Relaxed structures: GeO2

A uniaxial stress strained GeO2 along [001]. Positive strain is tensile. The atoms and the rest of the lattice relaxed, so that the only stress is the imposed one.

GeO2 (C2/m), -0.5% uniaxial strain along [001], relaxed in HSE06:
{"group": "C2/m", "cell": {"a": 11.143, "b": 15.653, "c": 9.339, "beta": 105.26}, "sites": [["Ge", "8j", 0.0847, 0.1036, 0.3056], ["Ge", "8j", 0.1444, 0.2579, 0.1041], ["Ge", "8j", 0.1937, 0.1042, 0.6617], ["O", "4e", 0.25, 0.25, 0], ["O", "4g", 0, 0.2916, 0], ["O", "4i", 0.0569, 0, 0.2409], ["O", "4i", 0.2148, 0, 0.7293], ["O", "8j", 0.056, 0.1487, 0.6839], ["O", "8j", 0.1416, 0.1558, 0.1749], ["O", "8j", 0.183, 0.3333, 0.2449], ["O", "8j", 0.1954, 0.1069, 0.4759]]}

GeO2 (C2/m), -0.5% uniaxial strain along [001], relaxed in PBEsol:
{"group": "C2/m", "cell": {"a": 11.164, "b": 15.485, "c": 9.255, "beta": 105.16}, "sites": [["Ge", "8j", 0.0781, 0.1041, 0.3022], ["Ge", "8j", 0.1421, 0.2585, 0.1033], ["Ge", "8j", 0.195, 0.1049, 0.6574], ["O", "4e", 0.25, 0.25, 0], ["O", "4g", 0, 0.2999, 0], ["O", "4i", 0.0379, 0, 0.2357], ["O", "4i", 0.2207, 0, 0.7322], ["O", "8j", 0.0587, 0.1541, 0.6796], ["O", "8j", 0.1319, 0.1521, 0.1617], ["O", "8j", 0.1805, 0.3297, 0.2551], ["O", "8j", 0.1973, 0.105, 0.4684]]}

GeO2 (C2/m), -0.5% uniaxial strain along [001], relaxed in r2SCAN:
{"group": "C2/m", "cell": {"a": 11.16, "b": 15.511, "c": 9.259, "beta": 105.18}, "sites": [["Ge", "8j", 0.0795, 0.1042, 0.3023], ["Ge", "8j", 0.1427, 0.2585, 0.1029], ["Ge", "8j", 0.1947, 0.105, 0.6583], ["O", "4e", 0.25, 0.25, 0], ["O", "4g", 0, 0.2972, 0], ["O", "4i", 0.0446, 0, 0.2381], ["O", "4i", 0.2182, 0, 0.7285], ["O", "8j", 0.0585, 0.1519, 0.6822], ["O", "8j", 0.1335, 0.1536, 0.1649], ["O", "8j", 0.1821, 0.3307, 0.2514], ["O", "8j", 0.1951, 0.1067, 0.4701]]}

GeO2 (C2/m), +0.5% uniaxial strain along [001], relaxed in HSE06:
{"group": "C2/m", "cell": {"a": 11.109, "b": 15.592, "c": 9.433, "beta": 105.26}, "sites": [["Ge", "8j", 0.0867, 0.1045, 0.3085], ["Ge", "8j", 0.1449, 0.2576, 0.1043], ["Ge", "8j", 0.1931, 0.1051, 0.661], ["O", "4e", 0.25, 0.25, 0], ["O", "4g", 0, 0.2902, 0], ["O", "4i", 0.0597, 0, 0.2471], ["O", "4i", 0.2122, 0, 0.7254], ["O", "8j", 0.0548, 0.1498, 0.6825], ["O", "8j", 0.1436, 0.1557, 0.1777], ["O", "8j", 0.1826, 0.3342, 0.2423], ["O", "8j", 0.1968, 0.1095, 0.4777]]}

GeO2 (C2/m), +0.5% uniaxial strain along [001], relaxed in PBEsol:
{"group": "C2/m", "cell": {"a": 11.126, "b": 15.416, "c": 9.348, "beta": 105.11}, "sites": [["Ge", "8j", 0.0797, 0.105, 0.3049], ["Ge", "8j", 0.1425, 0.2582, 0.1035], ["Ge", "8j", 0.1948, 0.1058, 0.6564], ["O", "4e", 0.25, 0.25, 0], ["O", "4g", 0, 0.2991, 0], ["O", "4i", 0.0393, 0, 0.2421], ["O", "4i", 0.2194, 0, 0.7286], ["O", "8j", 0.0579, 0.1553, 0.6781], ["O", "8j", 0.1332, 0.1517, 0.164], ["O", "8j", 0.1799, 0.33, 0.2532], ["O", "8j", 0.1988, 0.1075, 0.4698]]}

GeO2 (C2/m), +0.5% uniaxial strain along [001], relaxed in r2SCAN:
{"group": "C2/m", "cell": {"a": 11.124, "b": 15.448, "c": 9.352, "beta": 105.14}, "sites": [["Ge", "8j", 0.0814, 0.1051, 0.3053], ["Ge", "8j", 0.1431, 0.2581, 0.1032], ["Ge", "8j", 0.1942, 0.1059, 0.6576], ["O", "4e", 0.25, 0.25, 0], ["O", "4g", 0, 0.2959, 0], ["O", "4i", 0.0468, 0, 0.2448], ["O", "4i", 0.2161, 0, 0.7248], ["O", "8j", 0.0575, 0.1531, 0.6809], ["O", "8j", 0.1355, 0.1533, 0.1677], ["O", "8j", 0.1815, 0.3313, 0.2491], ["O", "8j", 0.1967, 0.1094, 0.4719]]}

GeO2 (C2/m), +1% uniaxial strain along [001], relaxed in HSE06:
{"group": "C2/m", "cell": {"a": 11.092, "b": 15.555, "c": 9.48, "beta": 105.25}, "sites": [["Ge", "8j", 0.0876, 0.1051, 0.31], ["Ge", "8j", 0.1452, 0.2574, 0.1044], ["Ge", "8j", 0.1929, 0.1056, 0.6606], ["O", "4e", 0.25, 0.25, 0], ["O", "4g", 0, 0.2895, 0], ["O", "4i", 0.0609, 0, 0.2505], ["O", "4i", 0.211, 0, 0.7233], ["O", "8j", 0.0544, 0.1504, 0.682], ["O", "8j", 0.1447, 0.1555, 0.179], ["O", "8j", 0.1824, 0.3345, 0.2411], ["O", "8j", 0.1975, 0.1111, 0.4786]]}

GeO2 (C2/m), +1% uniaxial strain along [001], relaxed in PBEsol:
{"group": "C2/m", "cell": {"a": 11.108, "b": 15.387, "c": 9.394, "beta": 105.11}, "sites": [["Ge", "8j", 0.0806, 0.1054, 0.3062], ["Ge", "8j", 0.1427, 0.258, 0.1036], ["Ge", "8j", 0.1946, 0.1061, 0.6561], ["O", "4e", 0.25, 0.25, 0], ["O", "4g", 0, 0.2985, 0], ["O", "4i", 0.0403, 0, 0.245], ["O", "4i", 0.2186, 0, 0.727], ["O", "8j", 0.0575, 0.1559, 0.6775], ["O", "8j", 0.1341, 0.1515, 0.1653], ["O", "8j", 0.1797, 0.3303, 0.2521], ["O", "8j", 0.1996, 0.1086, 0.4707]]}

GeO2 (C2/m), +1% uniaxial strain along [001], relaxed in r2SCAN:
{"group": "C2/m", "cell": {"a": 11.107, "b": 15.416, "c": 9.399, "beta": 105.12}, "sites": [["Ge", "8j", 0.0824, 0.1056, 0.3067], ["Ge", "8j", 0.1434, 0.2579, 0.1032], ["Ge", "8j", 0.194, 0.1064, 0.6573], ["O", "4e", 0.25, 0.25, 0], ["O", "4g", 0, 0.2953, 0], ["O", "4i", 0.0481, 0, 0.2482], ["O", "4i", 0.215, 0, 0.7229], ["O", "8j", 0.0571, 0.1537, 0.6804], ["O", "8j", 0.1365, 0.1532, 0.169], ["O", "8j", 0.1813, 0.3317, 0.2479], ["O", "8j", 0.1974, 0.1109, 0.4728]]}

GeO2 (C2/m), +1% uniaxial strain along [001], other dimensions held, relaxed in HSE06:
{"group": "C2/m", "cell": {"a": 11.132, "b": 15.621, "c": 9.48, "beta": 105.4}, "sites": [["Ge", "8j", 0.0883, 0.1046, 0.3102], ["Ge", "8j", 0.1457, 0.2571, 0.1045], ["Ge", "8j", 0.1922, 0.1051, 0.6625], ["O", "4e", 0.25, 0.25, 0], ["O", "4g", 0, 0.2876, 0], ["O", "4i", 0.0636, 0, 0.2492], ["O", "4i", 0.2105, 0, 0.7256], ["O", "8j", 0.054, 0.1493, 0.6838], ["O", "8j", 0.1469, 0.1562, 0.1818], ["O", "8j", 0.1833, 0.3351, 0.2394], ["O", "8j", 0.1965, 0.1102, 0.4803]]}

GeO2 (C2/m), +1% uniaxial strain along [001], other dimensions held, relaxed in PBEsol:
{"group": "C2/m", "cell": {"a": 11.152, "b": 15.445, "c": 9.394, "beta": 105.27}, "sites": [["Ge", "8j", 0.0813, 0.1051, 0.3064], ["Ge", "8j", 0.1432, 0.2578, 0.1036], ["Ge", "8j", 0.1936, 0.1058, 0.6578], ["O", "4e", 0.25, 0.25, 0], ["O", "4g", 0, 0.2969, 0], ["O", "4i", 0.0429, 0, 0.2435], ["O", "4i", 0.2168, 0, 0.7288], ["O", "8j", 0.0569, 0.155, 0.6792], ["O", "8j", 0.1363, 0.152, 0.1678], ["O", "8j", 0.1805, 0.3312, 0.2503], ["O", "8j", 0.1986, 0.108, 0.4724]]}

GeO2 (C2/m), +1% uniaxial strain along [001], other dimensions held, relaxed in r2SCAN:
{"group": "C2/m", "cell": {"a": 11.148, "b": 15.482, "c": 9.399, "beta": 105.31}, "sites": [["Ge", "8j", 0.0833, 0.1051, 0.3069], ["Ge", "8j", 0.144, 0.2576, 0.1035], ["Ge", "8j", 0.193, 0.1058, 0.6595], ["O", "4e", 0.25, 0.25, 0], ["O", "4g", 0, 0.2931, 0], ["O", "4i", 0.051, 0, 0.246], ["O", "4i", 0.2134, 0, 0.7258], ["O", "8j", 0.0564, 0.1527, 0.6825], ["O", "8j", 0.1395, 0.1538, 0.1723], ["O", "8j", 0.1822, 0.3326, 0.2458], ["O", "8j", 0.1962, 0.1096, 0.475]]}
